Relaxed structures: Hf2VN3

In Hf2VN3, one V atom in 4 was replaced by Ti, Ta or W. All runs used one cell of 24 atoms, in which the atoms and the lattice relaxed.

Hf2VN3 (P-3m1), relaxed in r2SCAN (doubtful):
{"group": "P-3m1", "cell": {"a": 3.156, "c": 7.442}, "sites": [["Hf", "2d", "1/3", "2/3", 0.6833], ["N", "1b", 0, 0, 0.5], ["N", "2d", "1/3", "2/3", 0.1559], ["V", "1a", 0, 0, 0]]}

Hf2VN3 (P-3m1), relaxed in PBEsol (doubtful):
{"group": "P-3m1", "cell": {"a": 3.122, "c": 7.438}, "sites": [["Hf", "2d", "1/3", "2/3", 0.6808], ["N", "1b", 0, 0, 0.5], ["N", "2d", "1/3", "2/3", 0.1519], ["V", "1a", 0, 0, 0]]}

Hf2VN3 (P-3m1), relaxed in HSE06 (doubtful):
{"group": "P-3m1", "cell": {"a": 3.154, "c": 7.4}, "sites": [["Hf", "2d", "1/3", "2/3", 0.3146], ["N", "1b", 0, 0, 0.5], ["N", "2d", "1/3", "2/3", 0.8438], ["V", "1a", 0, 0, 0]]}

Hf2VN3 (P-3m1), relaxed in HSE12s (doubtful):
{"group": "P-3m1", "cell": {"a": 3.154, "c": 7.374}, "sites": [["Hf", "2d", "1/3", "2/3", 0.6859], ["N", "1b", 0, 0, 0.5], ["N", "2d", "1/3", "2/3", 0.157], ["V", "1a", 0, 0, 0]]}

Ti substituting for V in Hf2VN3 (P-3m1), 1 in 4, relaxed in r2SCAN (doubtful):
{"group": "P-3m1", "cell": {"a": 6.302, "c": 7.505}, "sites": [["Hf", "2d", "1/3", "2/3", 0.6872], ["Hf", "6i", 0.168, 0.3361, 0.3209], ["N", "1b", 0, 0, 0.5], ["N", "2d", "1/3", "2/3", 0.1541], ["N", "3f", 0, 0.5, 0.5], ["N", "6i", 0.1646, 0.3293, 0.8428], ["Ti", "1a", 0, 0, 0], ["V", "3e", 0, 0.5, 0]]}

Ti substituting for V in Hf2VN3 (P-3m1), 1 in 4, relaxed in PBEsol (doubtful):
{"group": "P-3m1", "cell": {"a": 6.243, "c": 7.488}, "sites": [["Hf", "2d", "1/3", "2/3", 0.6831], ["Hf", "6i", 0.1676, 0.3353, 0.3218], ["N", "1b", 0, 0, 0.5], ["N", "2d", "1/3", "2/3", 0.1511], ["N", "3f", 0, 0.5, 0.5], ["N", "6i", 0.166, 0.332, 0.8463], ["Ti", "1a", 0, 0, 0], ["V", "3e", 0, 0.5, 0]]}

Ti substituting for V in Hf2VN3 (P-3m1), 1 in 4, relaxed in HSE06 (doubtful):
{"group": "P-3m1", "cell": {"a": 6.294, "c": 7.475}, "sites": [["Hf", "2d", "1/3", "2/3", 0.6933], ["Hf", "6i", 0.1688, 0.3377, 0.3213], ["N", "1b", 0, 0, 0.5], ["N", "2d", "1/3", "2/3", 0.1522], ["N", "3f", 0, 0.5, 0.5], ["N", "6i", 0.1623, 0.3245, 0.8429], ["Ti", "1a", 0, 0, 0], ["V", "3e", 0, 0.5, 0]]}

Ti substituting for V in Hf2VN3 (P-3m1), 1 in 4, relaxed in HSE12s (doubtful):
{"group": "P-3m1", "cell": {"a": 6.283, "c": 7.467}, "sites": [["Hf", "2d", "1/3", "2/3", 0.6954], ["Hf", "6i", 0.1694, 0.3387, 0.3226], ["N", "1b", 0, 0, 0.5], ["N", "2d", "1/3", "2/3", 0.1506], ["N", "3f", 0, 0.5, 0.5], ["N", "6i", 0.1611, 0.3221, 0.8425], ["Ti", "1a", 0, 0, 0], ["V", "3e", 0, 0.5, 0]]}

Ta substituting for V in Hf2VN3 (P-3m1), 1 in 4, relaxed in r2SCAN (doubtful):
{"group": "P-3m1", "cell": {"a": 6.295, "c": 7.58}, "sites": [["Hf", "2d", "1/3", "2/3", 0.6846], ["Hf", "6i", 0.1688, 0.3376, 0.3249], ["N", "1b", 0, 0, 0.5], ["N", "2d", "1/3", "2/3", 0.1545], ["N", "3f", 0, 0.5, 0.5], ["N", "6i", 0.1657, 0.3314, 0.8426], ["Ta", "1a", 0, 0, 0], ["V", "3e", 0, 0.5, 0]]}

Ta substituting for V in Hf2VN3 (P-3m1), 1 in 4, relaxed in PBEsol (doubtful):
{"group": "P-3m1", "cell": {"a": 6.244, "c": 7.554}, "sites": [["Hf", "2d", "1/3", "2/3", 0.6817], ["Hf", "6i", 0.1682, 0.3364, 0.3249], ["N", "1b", 0, 0, 0.5], ["N", "2d", "1/3", "2/3", 0.1518], ["N", "3f", 0, 0.5, 0.5], ["N", "6i", 0.1675, 0.335, 0.8451], ["Ta", "1a", 0, 0, 0], ["V", "3e", 0, 0.5, 0]]}

Ta substituting for V in Hf2VN3 (P-3m1), 1 in 4, relaxed in HSE06 (doubtful):
{"group": "P-3m1", "cell": {"a": 6.285, "c": 7.559}, "sites": [["Hf", "2d", "1/3", "2/3", 0.6889], ["Hf", "6i", 0.1699, 0.3399, 0.3254], ["N", "1b", 0, 0, 0.5], ["N", "2d", "1/3", "2/3", 0.1526], ["N", "3f", 0, 0.5, 0.5], ["N", "6i", 0.1634, 0.3267, 0.842], ["Ta", "1a", 0, 0, 0], ["V", "3e", 0, 0.5, 0]]}

Ta substituting for V in Hf2VN3 (P-3m1), 1 in 4, relaxed in HSE12s (doubtful):
{"group": "P-3m1", "cell": {"a": 6.279, "c": 7.547}, "sites": [["Hf", "2d", "1/3", "2/3", 0.6899], ["Hf", "6i", 0.1705, 0.341, 0.3262], ["N", "1b", 0, 0, 0.5], ["N", "2d", "1/3", "2/3", 0.151], ["N", "3f", 0, 0.5, 0.5], ["N", "6i", 0.1622, 0.3243, 0.8412], ["Ta", "1a", 0, 0, 0], ["V", "3e", 0, 0.5, 0]]}

W substituting for V in Hf2VN3 (P-3m1), 1 in 4, relaxed in r2SCAN (doubtful):
{"group": "P-3m1", "cell": {"a": 6.326, "c": 7.471}, "sites": [["Hf", "2d", "1/3", "2/3", 0.6788], ["Hf", "6i", 0.1666, 0.3332, 0.3179], ["N", "1b", 0, 0, 0.5], ["N", "2d", "1/3", "2/3", 0.1574], ["N", "3f", 0, 0.5, 0.5], ["N", "6i", 0.1699, 0.3397, 0.8436], ["V", "3e", 0, 0.5, 0], ["W", "1a", 0, 0, 0]]}

W substituting for V in Hf2VN3 (P-3m1), 1 in 4, relaxed in PBEsol (doubtful):
{"group": "P-3m1", "cell": {"a": 6.254, "c": 7.487}, "sites": [["Hf", "2d", "1/3", "2/3", 0.6779], ["Hf", "6i", 0.167, 0.334, 0.3214], ["N", "1b", 0, 0, 0.5], ["N", "2d", "1/3", "2/3", 0.1527], ["N", "3f", 0, 0.5, 0.5], ["N", "6i", 0.1694, 0.3387, 0.8468], ["V", "3e", 0, 0.5, 0], ["W", "1a", 0, 0, 0]]}

W substituting for V in Hf2VN3 (P-3m1), 1 in 4, relaxed in HSE06 (doubtful):
{"group": "P-3m1", "cell": {"a": 6.341, "c": 7.408}, "sites": [["Hf", "2d", "1/3", "2/3", 0.6743], ["Hf", "6i", 0.1662, 0.3323, 0.313], ["N", "1b", 0, 0, 0.5], ["N", "2d", "1/3", "2/3", 0.1614], ["N", "3f", 0, 0.5, 0.5], ["N", "6i", 0.1718, 0.3436, 0.8451], ["V", "3e", 0, 0.5, 0], ["W", "1a", 0, 0, 0]]}

W substituting for V in Hf2VN3 (P-3m1), 1 in 4, relaxed in HSE12s (doubtful):
{"group": "P-3m1", "cell": {"a": 6.329, "c": 7.417}, "sites": [["Hf", "2d", "1/3", "2/3", 0.6734], ["Hf", "6i", 0.1662, 0.3323, 0.314], ["N", "1b", 0, 0, 0.5], ["N", "2d", "1/3", "2/3", 0.1628], ["N", "3f", 0, 0.5, 0.5], ["N", "6i", 0.1718, 0.3435, 0.845], ["V", "3e", 0, 0.5, 0], ["W", "1a", 0, 0, 0]]}
